Orthorhombic La3YC8 from first principles

La3YC8 was built from YC2 (I4/mmm) by replacing 75% of the Y by La in an ordered pattern.

How was it computed?
The geometry is from r2SCAN (our DFT code, 500 eV cutoff) under symmetry constraints. Values from the hybrid HSE06 (our DFT code) and PBEsol (our DFT code) follow a separate relaxation.

Computing times, on virtual CPUs of a shared AMD EPYC server
Method | k-points | One run
r2SCAN (our DFT code) | 7×7×7 | 81 s on 1 CPU
PBEsol (our DFT code) | 7×7×7 | 54 s on 1 CPU
TPSS (VASP) | 7×7×7 | not given
HSE06 (our DFT code) | 7×7×7 | 60 s on 8 CPUs
One run is the wall time to compute the 12-atom cell from scratch, at fixed geometry with those k-points, plus any analysis of its bands, orbitals and charges, which differs between methods.

The formation energy's elemental references include diamond-cubic C. HSE06 tends to make a metal's bands too wide and its moments too large, so a GGA is often nearer to measurement. The density of states is a broadened average over interpolated bands, and can be 20% or more from the value at the Fermi level itself.

Where are the atoms?
The crystal is orthorhombic (Immm). Its primitive cell in POSCAR format:
La3YC8
1.0
3.8957 3.8957 0
0 0 6.4817
1.9396 -5.8353 -3.2408
C La Y
8 3 1
Direct
0.9897 0.3905 0.9794
0.25 0.1506 0.5
0.5103 0.9111 0.0206
0.75 0.6501 0.5
0.9897 0.5889 0.9794
0.25 0.3494 0.5
0.5103 0.1095 0.0206
0.75 0.8499 0.5
0.0009 0.0009 0.0018
0.25 0.75 0.5
0.4991 0.4991 0.9982
0.75 0.25 0.5

What does the calculation predict?
Property | r2SCAN | HSE06 | PBEsol
Formation energy (eV/atom) | −0.386 | −0.244 | −0.141
Volume per atom (Å³) | 16.36 | 16.20 | 15.75
Bulk modulus (GPa) | n/a | 102 | 106
Density of states within 0.4 eV of E_F (states/eV per atom) | 0.32 | 0.27 | 0.32
Shear modulus (GPa) | n/a | 41 | 37
Debye temperature from elasticity (K) | n/a | 373 | 351

It has no band gap in r2SCAN, and the states at the Fermi level are mainly La d and C p. It has none in HSE06 either.

What is known of its stability?
At 0 K, r2SCAN finds no imaginary vibration at the zone centre. Its r2SCAN energy of mixing from YC2 and LaC2 in the I4/mmm structure is +26 meV/atom.